Relaxed structures: HfSnS4

Shear strain was applied to HfSnS4 between [1-100] and [11-20]. The strain is the decrease of the right angle between them, in hundredths of a radian. Only the atoms relaxed in the strained cells.

HfSnS4 (P3m1), relaxed in LDA (SIESTA):
{"group": "P3m1", "cell": {"a": 3.604, "c": 11.407}, "sites": [["Hf", "1c", "2/3", "1/3", 0.1266], ["S", "1a", 0, 0, 0.0017], ["S", "1a", 0, 0, 0.4917], ["S", "1b", "1/3", "2/3", 0.2513], ["S", "1c", "2/3", "1/3", 0.755], ["Sn", "1b", "1/3", "2/3", 0.6236]]}

HfSnS4 (P3m1), +0.75% shear strain between [1-100] and [11-20], relaxed in r2SCAN+D3(BJ) (VASP):
6
Lattice="3.157 1.8306 0 -3.1434 1.807 0 0 0 11.8743" pbc="T T T"
S 0 0.011 0.074
Hf 1.057 1.831 1.5
S -1.043 1.82 2.924
S 0.014 3.629 5.938
Sn -1.043 1.807 7.407
S 1.057 1.816 8.875

HfSnS4 (P3m1), +0.75% shear strain between [1-100] and [11-20], relaxed in rev-vdW-DF2 (VASP):
6
Lattice="3.1656 1.8356 0 -3.152 1.8119 0 0 0 11.8319" pbc="T T T"
S 0 0.007 0.059
Hf 1.06 1.831 1.498
S -1.046 1.82 2.934
S 0.014 3.643 5.881
Sn -1.046 1.817 7.378
S 1.06 1.826 8.873

HfSnS4 (P3m1), +0.75% shear strain between [1-100] and [11-20], relaxed in LDA (SIESTA):
6
Lattice="3.1259 1.8125 0 -3.1124 1.7892 0 0 0 11.4147" pbc="T T T"
S -0.001 0.008 0.02
Hf 1.046 1.809 1.445
S -1.034 1.798 2.868
S 0.014 3.595 5.613
Sn -1.032 1.792 7.118
S 1.047 1.803 8.619

HfSnS4 (P3m1), +1.5% shear strain between [1-100] and [11-20], relaxed in r2SCAN+D3(BJ) (VASP):
6
Lattice="3.1639 1.8424 0 -3.1366 1.7952 0 0 0 11.8743" pbc="T T T"
S 0 0.019 0.074
Hf 1.064 1.839 1.499
S -1.036 1.817 2.924
S 0.027 3.623 5.938
Sn -1.036 1.798 7.407
S 1.064 1.816 8.875

HfSnS4 (P3m1), +1.5% shear strain between [1-100] and [11-20], relaxed in rev-vdW-DF2 (VASP):
6
Lattice="3.1725 1.8474 0 -3.1451 1.8 0 0 0 11.8319" pbc="T T T"
S 0 0.014 0.059
Hf 1.067 1.838 1.497
S -1.039 1.816 2.934
S 0.027 3.638 5.881
Sn -1.039 1.809 7.378
S 1.067 1.828 8.873

HfSnS4 (P3m1), +1.5% shear strain between [1-100] and [11-20], relaxed in LDA (SIESTA):
6
Lattice="3.1327 1.8242 0 -3.1057 1.7775 0 0 0 11.4147" pbc="T T T"
S 0 0.018 0.02
Hf 1.053 1.819 1.445
S -1.026 1.796 2.869
S 0.027 3.587 5.613
Sn -1.026 1.783 7.118
S 1.054 1.803 8.618

HfSnS4 (P3m1), +2.25% shear strain between [1-100] and [11-20], relaxed in r2SCAN+D3(BJ) (VASP):
6
Lattice="3.1707 1.8542 0 -3.1298 1.7833 0 0 0 11.8743" pbc="T T T"
S -0.001 0.028 0.074
Hf 1.07 1.848 1.5
S -1.03 1.815 2.924
S 0.041 3.617 5.938
Sn -1.029 1.789 7.407
S 1.071 1.816 8.875

HfSnS4 (P3m1), +2.25% shear strain between [1-100] and [11-20], relaxed in rev-vdW-DF2 (VASP):
6
Lattice="3.1793 1.8593 0 -3.1383 1.7882 0 0 0 11.8319" pbc="T T T"
S 0 0.022 0.059
Hf 1.073 1.846 1.497
S -1.032 1.812 2.934
S 0.041 3.632 5.881
Sn -1.033 1.801 7.378
S 1.073 1.829 8.873

HfSnS4 (P3m1), +2.25% shear strain between [1-100] and [11-20], relaxed in LDA (SIESTA):
6
Lattice="3.1394 1.8359 0 -3.0989 1.7658 0 0 0 11.4147" pbc="T T T"
S -0.001 0.03 0.019
Hf 1.059 1.832 1.445
S -1.02 1.797 2.868
S 0.041 3.575 5.614
Sn -1.019 1.77 7.118
S 1.06 1.801 8.619
